Relaxed structures: Nb2RhAu2

Films of Nb2RhAu2 were cut with (001), (010) or (110) faces. Each has the bulk's composition, and bare surfaces. Indices refer to the conventional cell of the ordered crystal (Immm). The in-plane lattice was held at the bulk's, and all atoms relaxed.

Nb2RhAu2 (Immm), relaxed in PBEsol:
{"group": "Immm", "cell": {"a": 2.838, "b": 4.014, "c": 14.244}, "sites": [["Au", "4i", 0, 0, 0.1976], ["Nb", "4i", 0, 0, 0.405], ["Rh", "2a", 0, 0, 0]]}

The (001) surface of Nb2RhAu2 (Immm), 14.3 Å film, relaxed in r2SCAN:
10
Lattice="2.8621 0 0 0 4.0415 0 0 0 25.7669" pbc="T T F"
Au 1.431 2.021 6.444
Nb 0 0 7.984
Rh 1.431 2.021 9.301
Nb 0 0 10.629
Au 1.431 2.021 12.136
Au 0 0 13.631
Nb 1.431 2.021 15.138
Rh 0 0 16.466
Nb 1.431 2.021 17.782
Au 0 0 19.323

The (001) surface of Nb2RhAu2 (Immm), 14.3 Å film, relaxed in PBEsol:
10
Lattice="2.8382 0 0 0 4.014 0 0 0 25.7669" pbc="T T F"
Au 1.419 2.007 6.504
Nb 0 0 8.006
Rh 1.419 2.007 9.337
Nb 0 0 10.661
Au 1.419 2.007 12.145
Au 0 0 13.622
Nb 1.419 2.007 15.106
Rh 0 0 16.43
Nb 1.419 2.007 17.761
Au 0 0 19.263

The (010) surface of Nb2RhAu2 (Immm), 8.0 Å film, relaxed in r2SCAN:
20
Lattice="2.8621 0 0 0 14.3556 0 0 0 19.0081" pbc="T T F"
Au 1.431 4.281 6.413
Au 1.431 10.075 6.413
Nb 1.431 1.329 6.575
Nb 1.431 13.027 6.575
Rh 1.431 7.178 6.688
Nb 0 5.801 8.444
Nb 0 8.555 8.444
Rh 0 0 8.486
Au 0 2.827 8.521
Au 0 11.529 8.521
Au 1.431 4.351 10.487
Rh 1.431 7.178 10.522
Au 1.431 10.005 10.487
Nb 1.431 1.377 10.564
Nb 1.431 12.979 10.564
Rh 0 0 12.32
Nb 0 5.849 12.433
Nb 0 8.507 12.433
Au 0 2.897 12.595
Au 0 11.459 12.595

The (010) surface of Nb2RhAu2 (Immm), 8.0 Å film, relaxed in PBEsol:
20
Lattice="2.8382 0 0 0 14.2436 0 0 0 19.0081" pbc="T T F"
Au 1.419 4.244 6.447
Au 1.419 10 6.447
Nb 1.419 1.324 6.595
Nb 1.419 12.92 6.595
Rh 1.419 7.122 6.712
Nb 0 5.733 8.446
Nb 0 8.511 8.446
Rh 0 0 8.513
Au 0 2.805 8.524
Au 0 11.439 8.524
Au 1.419 4.317 10.484
Rh 1.419 7.122 10.495
Au 1.419 9.926 10.484
Nb 1.419 1.389 10.562
Nb 1.419 12.855 10.562
Rh 0 0 12.296
Nb 0 5.798 12.413
Nb 0 8.446 12.413
Au 0 2.878 12.561
Au 0 11.365 12.561

The (110) surface of Nb2RhAu2 (Immm), 9.3 Å film, relaxed in r2SCAN:
20
Lattice="4.9523 0 0 -2.4762 7.1778 0 0 0 19.9504" pbc="T T F"
Au 3.459 2.825 6.315
Au 0.982 4.353 6.315
Rh 3.487 0 6.617
Nb 0.956 1.277 6.565
Nb -1.521 5.901 6.565
Rh 1.633 0 8.841
Nb 4.069 1.403 8.804
Au 1.625 2.856 8.793
Au -0.852 4.322 8.793
Nb 1.593 5.775 8.804
Rh 4.939 0 11.109
Nb 2.503 1.403 11.146
Nb 0.027 5.775 11.146
Au -0.005 2.856 11.158
Au 2.472 4.322 11.158
Rh 3.086 0 13.334
Nb 0.664 1.277 13.385
Nb -1.812 5.901 13.385
Au 3.114 2.825 13.635
Au 0.638 4.353 13.635

The (110) surface of Nb2RhAu2 (Immm), 9.3 Å film, relaxed in PBEsol:
20
Lattice="4.916 0 0 -2.458 7.1218 0 0 0 19.9504" pbc="T T F"
Au 3.398 2.813 6.369
Au 0.94 4.309 6.369
Rh 3.428 0 6.623
Nb 0.919 1.306 6.589
Nb -1.539 5.815 6.589
Rh 1.612 0 8.839
Nb 4.048 1.392 8.809
Au 1.624 2.829 8.809
Au -0.834 4.292 8.809
Nb 1.59 5.73 8.809
Rh 4.912 0 11.112
Nb 2.476 1.392 11.141
Au -0.015 2.829 11.142
Au 2.443 4.292 11.142
Nb 0.018 5.73 11.141
Rh 3.097 0 13.328
Nb 0.69 1.306 13.362
Nb -1.768 5.815 13.362
Au 3.126 2.813 13.581
Au 0.668 4.309 13.581
